Crystal record: InGaSbI (P3m1)

This crystal was derived from InGaSbBr (P3m1; itself made from GaSe by substitution) by replacing Br by I.

VASP relaxed the cell in rev-vdW-DF2, with PBE PAW potentials (Ga_d, In_d, Sb, I), a 450 eV cutoff, Gaussian smearing of 0.1 eV.

Computing times, on virtual CPUs of a shared server
Method | k-points | One run
rev-vdW-DF2 (VASP) | 13×13×2 | 2.8 min on 12 CPUs
One run is the wall time to compute the 8-atom cell from scratch, at fixed geometry with those k-points, plus any analysis of its bands, orbitals and charges, which differs between methods.

A machine-learned potential finds that this structure, once disturbed, distorts and gains at least 120 meV per atom. The density of states is a broadened average over interpolated bands, and can be 20% or more from the value at the Fermi level itself. The formation energy's elemental references include the I2 molecule.

data_InGaSbI
_symmetry_space_group_name_H-M 'P3m1'
_symmetry_Int_Tables_number 156
_cell_length_a 4.167
_cell_length_b 4.167
_cell_length_c 19.479
_cell_angle_alpha 90
_cell_angle_beta 90
_cell_angle_gamma 120
loop_
_atom_site_label
_atom_site_fract_x
_atom_site_fract_y
_atom_site_fract_z
Ga1 0.3333 0.6667 0.8951
Ga2 0 0 0.5798
I1 0 0 0.8033
I2 0 0 0.1942
In1 0.3333 0.6667 0.0908
In2 0 0 0.4411
Sb1 0.6667 0.3333 0.6369
Sb2 0.6667 0.3333 0.3587

Formation energy (eV/atom): rev-vdW-DF2 gives −0.122
Volume per atom (Å³): rev-vdW-DF2 gives 36.61
Density of states at E_F (states/eV per atom): rev-vdW-DF2 gives 0.37

It has no band gap in rev-vdW-DF2. Local-orbital optB88-vdW in the program CP2K has no result, as it failed a test of convergence.